Relaxed structures: ZrO2

A uniaxial stress strained ZrO2 along [001]. Positive strain is tensile. The atoms and the rest of the lattice relaxed, so that the only stress is the imposed one.

ZrO2 (P42/nmc), relaxed in MS-B86bl (VASP):
{"group": "P4_2/nmc", "origin": 2, "cell": {"a": 3.618, "c": 5.297}, "sites": [["O", "4d", 0.25, 0.25, 0.4406], ["Zr", "2a", 0.25, 0.75, 0.25]]}

ZrO2 (P42/nmc), -2% uniaxial strain along [001], relaxed in r2SCAN (our DFT code):
{"group": "P4_2/nmc", "origin": 2, "cell": {"a": 3.609, "c": 5.123}, "sites": [["O", "4d", 0.25, 0.25, 0.4527], ["Zr", "2a", 0.25, 0.75, 0.25]]}

ZrO2 (P42/nmc), -2% uniaxial strain along [001], relaxed in PBEsol (our DFT code):
{"group": "P4_2/nmc", "origin": 2, "cell": {"a": 3.593, "c": 5.073}, "sites": [["O", "4d", 0.25, 0.25, 0.4577], ["Zr", "2a", 0.25, 0.75, 0.25]]}

ZrO2 (P42/nmc), -2% uniaxial strain along [001], relaxed in LDA (VASP):
{"group": "P4_2/nmc", "origin": 2, "cell": {"a": 3.571, "c": 5.01}, "sites": [["O", "4d", 0.25, 0.25, 0.4652], ["Zr", "2a", 0.25, 0.75, 0.25]]}

ZrO2 (P42/nmc), -2% uniaxial strain along [001], relaxed in MS-B86bl (VASP):
{"group": "P4_2/nmc", "origin": 2, "cell": {"a": 3.625, "c": 5.191}, "sites": [["O", "4d", 0.25, 0.25, 0.4463], ["Zr", "2a", 0.25, 0.75, 0.25]]}

ZrO2 (P42/nmc), -1% uniaxial strain along [001], relaxed in r2SCAN (our DFT code):
{"group": "P4_2/nmc", "origin": 2, "cell": {"a": 3.605, "c": 5.176}, "sites": [["O", "4d", 0.25, 0.25, 0.4497], ["Zr", "2a", 0.25, 0.75, 0.25]]}

ZrO2 (P42/nmc), -1% uniaxial strain along [001], relaxed in LDA (VASP):
{"group": "P4_2/nmc", "origin": 2, "cell": {"a": 3.566, "c": 5.061}, "sites": [["O", "4d", 0.25, 0.25, 0.4618], ["Zr", "2a", 0.25, 0.75, 0.25]]}

ZrO2 (P42/nmc), -1% uniaxial strain along [001], relaxed in MS-B86bl (VASP):
{"group": "P4_2/nmc", "origin": 2, "cell": {"a": 3.621, "c": 5.244}, "sites": [["O", "4d", 0.25, 0.25, 0.4434], ["Zr", "2a", 0.25, 0.75, 0.25]]}

ZrO2 (P42/nmc), +1% uniaxial strain along [001], relaxed in r2SCAN (our DFT code):
{"group": "P4_2/nmc", "origin": 2, "cell": {"a": 3.598, "c": 5.28}, "sites": [["O", "4d", 0.25, 0.25, 0.444], ["Zr", "2a", 0.25, 0.75, 0.25]]}

ZrO2 (P42/nmc), +1% uniaxial strain along [001], relaxed in LDA (VASP):
{"group": "P4_2/nmc", "origin": 2, "cell": {"a": 3.558, "c": 5.163}, "sites": [["O", "4d", 0.25, 0.25, 0.4554], ["Zr", "2a", 0.25, 0.75, 0.25]]}

ZrO2 (P42/nmc), +1% uniaxial strain along [001], relaxed in MS-B86bl (VASP):
{"group": "P4_2/nmc", "origin": 2, "cell": {"a": 3.614, "c": 5.35}, "sites": [["O", "4d", 0.25, 0.25, 0.4378], ["Zr", "2a", 0.25, 0.75, 0.25]]}

ZrO2 (P42/nmc), +2% uniaxial strain along [001], relaxed in r2SCAN (our DFT code):
{"group": "P4_2/nmc", "origin": 2, "cell": {"a": 3.594, "c": 5.332}, "sites": [["O", "4d", 0.25, 0.25, 0.4412], ["Zr", "2a", 0.25, 0.75, 0.25]]}

ZrO2 (P42/nmc), +2% uniaxial strain along [001], relaxed in LDA (VASP):
{"group": "P4_2/nmc", "origin": 2, "cell": {"a": 3.554, "c": 5.214}, "sites": [["O", "4d", 0.25, 0.25, 0.4523], ["Zr", "2a", 0.25, 0.75, 0.25]]}

ZrO2 (P42/nmc), +2% uniaxial strain along [001], relaxed in MS-B86bl (VASP):
{"group": "P4_2/nmc", "origin": 2, "cell": {"a": 3.611, "c": 5.403}, "sites": [["O", "4d", 0.25, 0.25, 0.4352], ["Zr", "2a", 0.25, 0.75, 0.25]]}

ZrO2 (P42/nmc), +2% uniaxial strain along [001], other dimensions held, relaxed in r2SCAN (our DFT code):
{"group": "P4_2/nmc", "origin": 2, "cell": {"a": 3.601, "c": 5.332}, "sites": [["O", "4d", 0.25, 0.25, 0.4407], ["Zr", "2a", 0.25, 0.75, 0.25]]}

ZrO2 (P42/nmc), +2% uniaxial strain along [001], other dimensions held, relaxed in LDA (VASP):
{"group": "P4_2/nmc", "origin": 2, "cell": {"a": 3.562, "c": 5.214}, "sites": [["O", "4d", 0.25, 0.25, 0.4517], ["Zr", "2a", 0.25, 0.75, 0.25]]}

ZrO2 (P42/nmc), +2% uniaxial strain along [001], other dimensions held, relaxed in MS-B86bl (VASP):
{"group": "P4_2/nmc", "origin": 2, "cell": {"a": 3.617, "c": 5.403}, "sites": [["O", "4d", 0.25, 0.25, 0.4347], ["Zr", "2a", 0.25, 0.75, 0.25]]}
